Relaxed structures: LiAlO2

In LiAlO2, every Li atom was replaced by Na or Ag. Each began in the structure of LiAlO2, and the atoms and the lattice relaxed within its symmetry.

LiAlO2 (R-3m), relaxed in PBE (VASP):
{"group": "R-3m", "cell": {"a": 2.825, "c": 14.336}, "sites": [["Al", "3b", 0, 0, 0.5], ["Li", "3a", 0, 0, 0], ["O", "6c", 0, 0, 0.2384]]}

NaAlO2 (R-3m), relaxed in PBE (VASP):
{"group": "R-3m", "cell": {"a": 2.9, "c": 16.08}, "sites": [["Al", "3b", 0, 0, 0.5], ["Na", "3a", 0, 0, 0], ["O", "6c", 0, 0, 0.2295]]}

AgAlO2 (R-3m), unstable to distortion according to a learned potential, relaxed in PBE (VASP):
{"group": "R-3m", "cell": {"a": 2.893, "c": 17.904}, "sites": [["Ag", "3a", 0, 0, 0], ["Al", "3b", 0, 0, 0.5], ["O", "6c", 0, 0, 0.2215]]}
